Relaxed structures: HfZrO4

In HfZrO4, every O atom was replaced by S or Se. Each began in the structure of HfZrO4, and the atoms and the lattice relaxed within its symmetry.

HfZrS4 (P21/m), relaxed in PBEsol:
{"group": "P2_1/m", "cell": {"a": 6.885, "b": 3.757, "c": 9.368, "beta": 105.26}, "sites": [["Hf", "2e", 0.2924, 0.25, 0.5669], ["S", "2e", 0.0749, 0.75, 0.6447], ["S", "2e", 0.171, 0.25, 0.1067], ["S", "2e", 0.3318, 0.75, 0.397], ["S", "2e", 0.4235, 0.25, 0.8526], ["Zr", "2e", 0.2051, 0.75, 0.9328]]}

HfZrSe4 (P21/m), relaxed in PBEsol:
{"group": "P2_1/m", "cell": {"a": 7.256, "b": 3.873, "c": 9.892, "beta": 104.97}, "sites": [["Hf", "2e", 0.2944, 0.25, 0.5688], ["Se", "2e", 0.0732, 0.75, 0.6443], ["Se", "2e", 0.1735, 0.25, 0.1103], ["Se", "2e", 0.3303, 0.75, 0.3939], ["Se", "2e", 0.4248, 0.25, 0.8532], ["Zr", "2e", 0.2022, 0.75, 0.9312]]}
